Crystal record: Mg2WPt3 (P4/mmm)

This crystal was derived from Mg2WRh3 (P4/mmm) by replacing Rh by Pt.

Structure relaxed by r2SCAN in a DFT program. Relaxed separately: PBEsol.

Computing times, on virtual CPUs of a shared AMD EPYC server
Method | k-points | One run
r2SCAN | 14×14×4 | 76 s on 1 CPU
PBEsol | 14×14×4 | 46 s on 1 CPU
r2SCAN+D3(BJ) | 14×14×4 | 41 s on 1 CPU
HSE06 | 11×11×3 | 44 s on 4 CPUs
One run is the wall time to compute the 6-atom cell from scratch, at fixed geometry with those k-points, plus any analysis of its bands, orbitals and charges, which differs between methods.

The plasma energy is the unscreened one, from the bands' slopes on the Fermi surface, which was sampled on a fine grid of its own, and not on the k-mesh. It is not the plasmon's energy, which is shifted by transitions between bands. Among metals that have been measured, Drude fits to optical data mostly come within 10% of such values for simple and noble metals. They are up to about 40% lower for transition metals and their compounds, and lower still for strongly correlated ones. The mean over directions is a root mean square. Spin-orbit coupling can matter with Pt and W: in tests on metals with 5d elements, it lowered the plasma energy by 5% typically and 17% at most. The product ρλ of resistivity and mean free path follows from the Fermi surface alone, which was sampled on a fine grid of its own, and not on the k-mesh. It assumes one mean free path λ for all electrons, and gives neither ρ nor λ by itself. The smaller it is, the less resistivity a thin film's or wire's surfaces add. As a guide to real films it is rough: among metals that have been measured, fits to resistivity against thickness match it for some, and are larger for most, at times tenfold. The mean over directions is a harmonic one, and can be far from the value in any one direction: here the values in the basal plane and along c differ by a factor of up to 1.6. Spin-orbit coupling can matter with Pt and W: in tests on W and Pt, it raised ρλ by 10 to 25%.

The crystal is tetragonal (P4/mmm). Its primitive cell in POSCAR format:
Mg2WPt3
1.0
2.8369 0 0
0 2.8369 0
0 0 11.5023
Mg Pt W
2 3 1
Direct
0 0 0.3375
0 0 0.6625
0.5 0.5 0.5
0.5 0.5 0.1641
0.5 0.5 0.8359
0 0 0

Method | Formation energy (eV/atom) | Volume per atom (Å³) | Drude plasma energy (mean over directions), in eV | Resistivity times mean free path, ρλ (mean over directions), in 10⁻¹⁶ Ω m²
r2SCAN | −0.639 | 15.43 | 5.65 | 12.8
PBEsol | −0.605 | 15.29 | 5.64 | 12.4

It has no band gap in r2SCAN, and the states at the Fermi level are mainly Pt d and W d. It has none in HSE06 either.

At 0 K, PBEsol finds no imaginary vibration in a supercell of 300 atoms.